Relaxed structures: EuAgTeF

In EuAgTeF, every Eu atom was replaced by Sr, Ba or Pb. Each began in the structure of EuAgTeF, and the atoms and the lattice relaxed within its symmetry.

EuAgTeF (P4/nmm), spin-polarized, relaxed in SOGGA (VASP):
{"group": "P4/nmm", "origin": 2, "cell": {"a": 4.202, "c": 9.37}, "sites": [["Ag", "2a", 0.25, 0.75, 0], ["Eu", "2c", 0.25, 0.25, 0.6449], ["F", "2b", 0.25, 0.75, 0.5], ["Te", "2c", 0.25, 0.25, 0.2046]]}

SrAgTeF (P4/nmm), relaxed in PBEsol (VASP):
{"group": "P4/nmm", "origin": 2, "cell": {"a": 4.297, "c": 9.465}, "sites": [["Ag", "2a", 0.25, 0.75, 0], ["F", "2b", 0.25, 0.75, 0.5], ["Sr", "2c", 0.25, 0.25, 0.6378], ["Te", "2c", 0.25, 0.25, 0.1978]]}

SrAgTeF (P4/nmm), relaxed in SOGGA (VASP):
{"group": "P4/nmm", "origin": 2, "cell": {"a": 4.287, "c": 9.383}, "sites": [["Ag", "2a", 0.25, 0.75, 0], ["F", "2b", 0.25, 0.75, 0.5], ["Sr", "2c", 0.25, 0.25, 0.639], ["Te", "2c", 0.25, 0.25, 0.1978]]}

BaAgTeF (P4/nmm), relaxed in PBEsol (VASP):
{"group": "P4/nmm", "origin": 2, "cell": {"a": 4.486, "c": 9.466}, "sites": [["Ag", "2a", 0.25, 0.75, 0], ["Ba", "2c", 0.25, 0.25, 0.6484], ["F", "2b", 0.25, 0.75, 0.5], ["Te", "2c", 0.25, 0.25, 0.1853]]}

BaAgTeF (P4/nmm), relaxed in SOGGA (VASP):
{"group": "P4/nmm", "origin": 2, "cell": {"a": 4.472, "c": 9.376}, "sites": [["Ag", "2a", 0.25, 0.75, 0], ["Ba", "2c", 0.25, 0.25, 0.6496], ["F", "2b", 0.25, 0.75, 0.5], ["Te", "2c", 0.25, 0.25, 0.1855]]}

PbAgTeF (P4/nmm), relaxed in SOGGA (VASP):
{"group": "P4/nmm", "origin": 2, "cell": {"a": 4.209, "c": 9.66}, "sites": [["Ag", "2a", 0.25, 0.75, 0], ["F", "2b", 0.25, 0.75, 0.5], ["Pb", "2c", 0.25, 0.25, 0.6499], ["Te", "2c", 0.25, 0.25, 0.1992]]}

BaAgTeF (P4/nmm), held on the lattice of EuAgTeF, relaxed in PBEsol (VASP):
{"group": "P4/nmm", "origin": 2, "cell": {"a": 4.216, "c": 9.463}, "sites": [["Ag", "2a", 0.25, 0.75, 0], ["Ba", "2c", 0.25, 0.25, 0.6531], ["F", "2b", 0.25, 0.75, 0.5], ["Te", "2c", 0.25, 0.25, 0.1905]]}

BaAgTeF (P4/nmm), held on the lattice of EuAgTeF, relaxed in SOGGA (VASP):
{"group": "P4/nmm", "origin": 2, "cell": {"a": 4.202, "c": 9.368}, "sites": [["Ag", "2a", 0.25, 0.75, 0], ["Ba", "2c", 0.25, 0.25, 0.6541], ["F", "2b", 0.25, 0.75, 0.5], ["Te", "2c", 0.25, 0.25, 0.191]]}

BaAgTeF (P4/nmm), held on the lattice of EuAgTeF, relaxed in r2SCAN (VASP):
{"group": "P4/nmm", "origin": 2, "cell": {"a": 4.282, "c": 9.664}, "sites": [["Ag", "2a", 0.25, 0.75, 0], ["Ba", "2c", 0.25, 0.25, 0.6505], ["F", "2b", 0.25, 0.75, 0.5], ["Te", "2c", 0.25, 0.25, 0.1896]]}
